Relaxed structures: InGa2As2Sb

One point defect at a time was put into strained InGa2As2Sb: In-on-Ga antisite; In vacancy; Ga-on-In antisite. The perfect cell has 30 atoms. Its lattice was held, and the atoms relaxed.

A neutral In-on-Ga antisite in InGa2As2Sb (Cm), under -1% of biaxial strain in the (001) plane (on the ordered crystal's own axes), 30-atom cell, relaxed in PBEsol:
30
Lattice="6.2677 6.2221 -2.9971 -6.2677 6.2221 -2.9971 0 8.2985 5.9991" pbc="T T T"
Sb 0.015 12.464 -4.682
In 0.014 6.205 -2.887
In 0.021 10.409 -2.847
In -0.007 14.524 -2.84
As -2.202 6.1 -1.508
As -2.208 10.5 -1.497
As 2.198 6.241 -1.449
As 2.223 10.369 -1.431
As -2.2 14.55 -1.427
As 2.121 14.515 -1.34
Ga -2.224 4.098 -0.066
Ga 2.219 4.181 -0.081
In -2.216 8.296 -0.072
Ga 2.255 8.3 -0.061
Ga -2.238 12.491 -0.055
Ga -2.233 16.614 -0.061
Ga 2.207 12.419 -0.037
Ga 2.201 16.6 -0.019
Sb 0 4.144 1.317
Sb -0.016 12.405 1.332
Sb 0.107 8.3 1.411
Sb -0.026 16.624 1.352
As -4.068 12.42 1.565
As 4.049 12.449 1.568
Ga -4.046 14.5 2.907
Ga 4.044 14.503 2.952
In -0.006 6.189 3.165
In 0.007 10.381 3.207
As -2.22 10.335 4.575
As 2.23 10.387 4.584

A neutral Ga-on-In antisite in InGa2As2Sb (Cm), under -1% of biaxial strain in the (001) plane (on the ordered crystal's own axes), 30-atom cell, relaxed in PBEsol:
30
Lattice="6.2677 6.2221 -2.9971 -6.2677 6.2221 -2.9971 0 8.2985 5.9991" pbc="T T T"
Sb 0 12.536 -4.578
In 0 6.242 -2.86
Ga 0 14.518 -2.854
In 0 10.395 -2.825
As -2.098 14.523 -1.506
As 2.098 14.523 -1.506
As -2.194 6.21 -1.418
As 2.194 6.21 -1.418
As -2.217 10.375 -1.423
As 2.217 10.375 -1.423
Ga -2.252 8.292 -0.057
Ga 2.252 8.292 -0.057
Ga -2.208 12.471 -0.072
Ga 2.208 12.471 -0.072
Ga -2.211 16.589 -0.095
Ga 2.211 16.589 -0.095
Ga -2.211 4.123 -0.045
Ga 2.211 4.123 -0.045
Sb 0 8.285 1.327
Sb 0 12.433 1.347
Sb 0 16.636 1.324
Sb 0 4.052 1.409
As -4.053 12.472 1.562
As 4.053 12.472 1.562
Ga -4.05 14.525 2.977
Ga 4.05 14.525 2.977
In 0 6.206 3.151
In 0 10.347 3.173
As -2.231 10.353 4.557
As 2.231 10.353 4.557
